Relaxed structures: Pd3Pb

In Pd3Pb, every Pb atom was replaced by Sn or Lu. Each began in the structure of Pd3Pb, and the atoms and the lattice relaxed within its symmetry.

Pd3Pb (Pm-3m), relaxed in PBEsol (VASP):
{"group": "Pm-3m", "cell": {"a": 4.038}, "sites": [["Pb", "1a", 0, 0, 0], ["Pd", "3c", 0, 0.5, 0.5]]}

Pd3Pb (Pm-3m), relaxed in rev-vdW-DF2 (CP2K):
{"group": "Pm-3m", "cell": {"a": 4.114}, "sites": [["Pb", "1a", 0, 0, 0], ["Pd", "3c", 0, 0.5, 0.5]]}

Pd3Lu (Pm-3m), relaxed in PBEsol (VASP):
{"group": "Pm-3m", "cell": {"a": 4.02}, "sites": [["Lu", "1a", 0, 0, 0], ["Pd", "3c", 0, 0.5, 0.5]]}

Pd3Lu (Pm-3m), relaxed in LDA (GPAW):
{"group": "Pm-3m", "cell": {"a": 3.978}, "sites": [["Lu", "1a", 0, 0, 0], ["Pd", "3c", 0, 0.5, 0.5]]}

Pd3Lu (Pm-3m), relaxed in rev-vdW-DF2 (CP2K):
{"group": "Pm-3m", "cell": {"a": 4.054}, "sites": [["Lu", "1a", 0, 0, 0], ["Pd", "3c", 0, 0.5, 0.5]]}

Pd3Sn (Pm-3m), held on the lattice of Pd3Pb, relaxed in PBEsol (VASP):
{"group": "Pm-3m", "cell": {"a": 4.038}, "sites": [["Pd", "3c", 0, 0.5, 0.5], ["Sn", "1a", 0, 0, 0]]}

Pd3Sn (Pm-3m), held on the lattice of Pd3Pb, relaxed in LDA (GPAW):
{"group": "Pm-3m", "cell": {"a": 3.998}, "sites": [["Pd", "3c", 0, 0.5, 0.5], ["Sn", "1a", 0, 0, 0]]}

Pd3Sn (Pm-3m), held on the lattice of Pd3Pb, relaxed in rev-vdW-DF2 (CP2K):
{"group": "Pm-3m", "cell": {"a": 4.114}, "sites": [["Pd", "3c", 0, 0.5, 0.5], ["Sn", "1a", 0, 0, 0]]}
